Computed properties of Mn5Fe2Co3 (P4/mmm)

Mn5Fe2Co3 was built from Mn5Fe2Ni3 (P4/mmm; itself made from NiMn by substitution) by replacing Ni by Co.

The geometry is from PBEsol (our DFT code, 420 eV cutoff) under symmetry constraints. Single-point runs followed with OFR2 (VASP). Values from the machine-learned potential PET-OMat-S follow a separate relaxation.

Computing times, on virtual CPUs of a shared Intel Xeon server
Method | k-points | One run
PBEsol (our DFT code) | 11×11×3 | 2.3 min on 2 CPUs
OFR2 (VASP) | 11×11×3 | not given
PET-OMat-S | n/a | under 1 s on 1 CPU
PBEsol+DMFT (w2dynamics) | 14×14×4 | not given
One run is the wall time to compute the 10-atom cell from scratch, at fixed geometry with those k-points, plus any analysis of its bands, orbitals and charges, which differs between methods. DMFT's k-points and times are for primitive cells, which can have fewer atoms, and one run covers its bands and all the iterations of its loop.

The formation energy's elemental references include antiferromagnetic fcc Mn. OFR2 is an orbital-free form of r2SCAN, made for metals, which takes the density's Laplacian in place of the kinetic energy density. Bulk Mn5Fe2Co3 was computed with parallel spins. At its relaxed geometry under PBEsol, one antiparallel start ends about 35 meV per magnetic atom higher, and no other order was tried.

Formation energy (eV/atom): PBEsol gives 0.054, PET-OMat-S gives 0.010
Spin moment per atom (μB): PBEsol gives 1.79, OFR2 gives 1.81
Volume per atom (Å³): PBEsol gives 10.91, PET-OMat-S gives 11.30
Bulk modulus (GPa): PET-OMat-S gives 176

It has no band gap in PBEsol, and the states at the Fermi level are mainly Mn d and Fe d. The hybrid HSE06 in our DFT code has no result, as its electronic state failed the program's own checks. Dynamical mean-field theory (PBEsol+DMFT in w2dynamics; U = 7.3 eV and J = 0.88 eV on Co d; U = 6.6 eV and J = 0.82 eV on Fe d; U = 6 eV and J = 0.76 eV on Mn d) describes the paramagnet at 600 K. Such results depend on U and J. The paramagnet is a bad metal, in which d electrons of Mn scatter too strongly to form quasiparticles, so it has no mass enhancement. It has unscreened d moments of up to 3.1 μB.

At 0 K, PET-OMat-S finds no imaginary vibration in a supercell of 40 atoms. In PBEsol it is unstable against its elements.

{"space_group": "P4/mmm (No. 123)", "abc_angstrom": [2.792, 2.792, 13.994], "angles": [90, 90, 90], "sites": [["Mn", "2g", 0, 0, 0.202], ["Mn", "1a", 0, 0, 0], ["Mn", "2g", 0, 0, 0.3989], ["Fe", "2h", 0.5, 0.5, 0.3008], ["Co", "2h", 0.5, 0.5, 0.1006], ["Co", "1d", 0.5, 0.5, 0.5]]}